Relaxed structures: In2NAs

Biaxial strain was applied to In2NAs in the (0001) plane. Positive strain is tensile. Indices refer to the conventional cell of the ordered crystal (P3m1). The atoms and the rest of the lattice relaxed, so that the only stress is the imposed one.

In2NAs (P3m1), -1% biaxial strain in the (0001) plane, relaxed in PBEsol (Quantum ESPRESSO):
{"group": "P3m1", "cell": {"a": 3.827, "c": 6.625}, "sites": [["As", "1b", "1/3", "2/3", 0.8641], ["In", "1a", 0, 0, 0.053], ["In", "1b", "1/3", "2/3", 0.4634], ["N", "1a", 0, 0, 0.3795]]}

In2NAs (P3m1), -0.5% biaxial strain in the (0001) plane, relaxed in PBEsol (Quantum ESPRESSO):
{"group": "P3m1", "cell": {"a": 3.846, "c": 6.602}, "sites": [["As", "1b", "1/3", "2/3", 0.865], ["In", "1a", 0, 0, 0.0522], ["In", "1b", "1/3", "2/3", 0.4629], ["N", "1a", 0, 0, 0.3799]]}

In2NAs (P3m1), +0.5% biaxial strain in the (0001) plane, relaxed in PBEsol (Quantum ESPRESSO):
{"group": "P3m1", "cell": {"a": 3.885, "c": 6.556}, "sites": [["As", "1b", "1/3", "2/3", 0.8668], ["In", "1a", 0, 0, 0.0505], ["In", "1b", "1/3", "2/3", 0.4621], ["N", "1a", 0, 0, 0.3806]]}

In2NAs (P3m1), +1% biaxial strain in the (0001) plane, relaxed in PBEsol (Quantum ESPRESSO):
{"group": "P3m1", "cell": {"a": 3.904, "c": 6.534}, "sites": [["As", "1b", "1/3", "2/3", 0.8678], ["In", "1a", 0, 0, 0.0497], ["In", "1b", "1/3", "2/3", 0.4617], ["N", "1a", 0, 0, 0.3809]]}

In2NAs (P3m1), +1% biaxial strain in the (0001) plane, other dimensions held, relaxed in PBEsol (Quantum ESPRESSO):
{"group": "P3m1", "cell": {"a": 3.904, "c": 6.579}, "sites": [["As", "1b", "1/3", "2/3", 0.8676], ["In", "1a", 0, 0, 0.0503], ["In", "1b", "1/3", "2/3", 0.4621], ["N", "1a", 0, 0, 0.3801]]}
